Relaxed structures: PtPdTe4

One point defect at a time was put into PtPdTe4: Te vacancy (next to 2 Pd, 1 Pt and 1 Te); Ar interstitial. The perfect cell has 24 atoms. Its lattice was held, and the atoms relaxed.

PtPdTe4 (P21/c), relaxed in r2SCAN (VASP):
{"group": "P2_1/c", "cell": {"a": 6.677, "b": 6.667, "c": 6.639, "beta": 90.74}, "sites": [["Pd", "2d", 0.5, 0, 0.5], ["Pt", "2a", 0, 0, 0], ["Te", "4e", 0.1319, 0.6346, 0.1354], ["Te", "4e", 0.3677, 0.1299, 0.1289]]}

A neutral Te vacancy (next to 2 Pd, 1 Pt and 1 Te) in PtPdTe4 (P21/c), 24-atom cell, relaxed in r2SCAN (VASP):
23
Lattice="-6.6259 0 6.6038 0.0507 -6.6674 6.6388 0.0507 6.6674 6.6388" pbc="T T T"
Te -0.826 -0.868 4.236
Te -4.089 -0.749 5.886
Te -0.888 -2.316 7.544
Te -0.826 4.148 7.483
Te -5.632 0.912 8.956
Te -4.135 -2.462 9.084
Te -4.145 4.154 9.085
Pt -6.596 3.327 9.922
Pd -3.306 -0.025 10.009
Pt 0.066 3.332 9.955
Te -2.419 2.454 10.733
Te -0.807 -0.892 10.795
Te -2.367 -4.239 10.877
Te -5.681 -4.258 12.365
Te -5.779 2.427 12.374
Te -4.014 -0.796 12.459
Pd -3.281 -3.236 13.232
Pt -6.448 -0.058 13.202
Pd -3.268 3.307 13.223
Pt 0.06 -0.049 13.251
Te -2.343 0.869 14.128
Te -5.766 0.847 15.644
Pd -3.245 -0.026 16.564

A neutral Te vacancy (next to 2 Pd, 1 Pt and 1 Te) in PtPdTe4 (P21/c), 24-atom cell, relaxed in PBEsol (VASP):
23
Lattice="-6.5413 0 6.5268 0.0556 -6.5861 6.567 0.0556 6.5861 6.567" pbc="T T T"
Pt 0.023 -3.285 3.287
Te -0.844 -0.847 4.184
Te -4.021 -0.739 5.825
Te -0.833 4.107 7.418
Te -0.881 -2.304 7.466
Te -5.546 0.904 8.854
Te -4.079 -2.414 8.961
Te -4.094 4.133 8.959
Pt -6.512 3.288 9.803
Pd -3.247 -0.021 9.879
Te -2.363 2.403 10.644
Te -0.812 -0.886 10.698
Te -2.317 -4.214 10.773
Te -5.596 -4.207 12.226
Te -5.66 2.393 12.22
Te -3.986 -0.824 12.288
Pd -3.222 -3.218 13.089
Pt -6.382 -0.048 13.059
Pt 0.067 -0.047 13.117
Pd -3.214 3.266 13.076
Te -2.309 0.876 13.986
Te -5.65 0.855 15.466
Pd -3.2 -0.025 16.382

A neutral Ar interstitial in PtPdTe4 (P21/c), 24-atom cell, relaxed in r2SCAN (VASP):
25
Lattice="-6.6259 0 6.6038 0.0507 -6.6674 6.6388 0.0507 6.6674 6.6388" pbc="T T T"
Te -0.737 -0.702 4.022
Te -4.347 -1.129 6.422
Pt -0.011 0.115 6.394
Pt -0.045 -6.576 6.644
Pd -3.172 -3.519 6.88
Te -0.835 -2.332 7.417
Te -0.806 4.294 7.425
Te -2.459 0.881 7.473
Te -5.702 1.07 8.999
Te -3.935 -2.447 9.193
Pd -2.28 4.208 9.529
Pt -6.38 -3.102 9.831
Pd -3.284 0.063 9.978
Ar -3.924 -6.241 10.602
Te -0.743 -0.711 10.773
Te -2.135 -3.91 10.934
Te -2.447 2.307 11.121
Te -5.521 2.523 12.178
Te -5.819 -4.097 12.311
Te -4.119 -0.764 12.389
Pd -3.292 -3.28 13.227
Te -2.399 0.753 14.22
Te -4.504 -2.074 15.298
Te -6.1 1.15 15.377
Pt -6.508 -3.151 16.517

A neutral Ar interstitial in PtPdTe4 (P21/c), 24-atom cell, relaxed in PBEsol (VASP):
25
Lattice="-6.5413 0 6.5268 0.0556 -6.5861 6.567 0.0556 6.5861 6.567" pbc="T T T"
Te -0.744 -0.697 3.944
Pt -0.039 0.1 6.325
Te -4.344 -1.118 6.482
Pt -0.073 -6.441 6.595
Pd -3.151 -3.49 6.772
Te -0.781 4.219 7.252
Te -0.896 -2.259 7.371
Te -2.417 0.935 7.402
Te -5.579 1.111 8.894
Te -3.898 -2.402 9.112
Pd -2.271 4.171 9.321
Pt -6.334 -3.125 9.725
Pd -3.194 0.094 9.86
Ar -3.892 -6.304 10.602
Te -0.726 -0.667 10.672
Te -2.105 -4.003 10.772
Te -2.255 2.313 10.984
Te -5.431 2.454 12.026
Te -5.722 -4.034 12.192
Te -4.065 -0.756 12.199
Pd -3.248 -3.242 13.049
Te -2.389 0.759 14.187
Te -4.49 -1.993 15.077
Te -5.838 1.112 15.161
Pt -6.44 -3.082 16.351
